V3GaC2 (P63/mmc)

The starting structure is a calculated one, made by putting other elements into a structure from the Materials Project or the Crystallography Open Database and relaxing it with the learned potential PET-OMat.

Method
Structure relaxed by r2SCAN in a DFT program. Relaxed separately: the hybrid HSE06 and PBEsol.

Computing times, on virtual CPUs of a shared AMD EPYC server
Method | k-points | One run
r2SCAN | 13×13×2 | 43 s on 1 CPU
PBEsol | 13×13×2 | 26 s on 1 CPU
r2SCAN+SOC | 13×13×2 | 1.9 min on 1 CPU
HSE06 | 12×12×2 | 42 s on 6 CPUs
One run is the wall time to compute the 12-atom cell from scratch, at fixed geometry with those k-points, plus any analysis of its bands, orbitals and charges, which differs between methods.

The formation energy's elemental references include diamond-cubic C. The resistivity is only the part that phonons cause in a perfect, ordered crystal, by the Boltzmann equation with harmonic phonons and no thermal expansion. In tests, half of 74 compounds measured 1.1 to 2 times r2SCAN's value, or 1.2 to 2.1 times PBEsol's, in part from their defects. A quarter measured more, carbides often several times as much, and a few about a third less than was computed. The mean over directions is the inverse of the mean conductivity, and is near a polycrystal's value. HSE06 tends to make a metal's bands too wide and its moments too large, so a GGA is often nearer to measurement.

Structure
The crystal is hexagonal (P63/mmc). Its primitive cell in extended XYZ format, in Å:
12
Lattice="2.9187 0 0 -1.4593 2.5276 0 0 0 17.6029" pbc="T T T"
C 0 1.685 10.035
C 1.459 0.843 7.568
C 1.459 0.843 1.233
C 0 1.685 16.37
V 0 0 0
V 0 0 8.801
V 0 1.685 2.293
V 1.459 0.843 15.31
V 1.459 0.843 11.094
V 0 1.685 6.509
Ga 0 0 4.401
Ga 0 0 13.202

Properties
Formation energy (eV/atom): r2SCAN gives −0.640, HSE06 gives −0.660, PBEsol gives −0.608
Volume per atom (Å³): r2SCAN gives 10.82, HSE06 gives 10.60, PBEsol gives 10.63
Resistivity from phonons at 300 K (mean over directions), in μΩ cm: r2SCAN gives 28.6, PBEsol gives 23.7
Bulk modulus (GPa): PBEsol gives 219

It has no band gap in r2SCAN, and the states at the Fermi level are mainly V d. It has none in HSE06 either.

Stability
At 0 K, r2SCAN finds no imaginary vibration in a supercell of 600 atoms.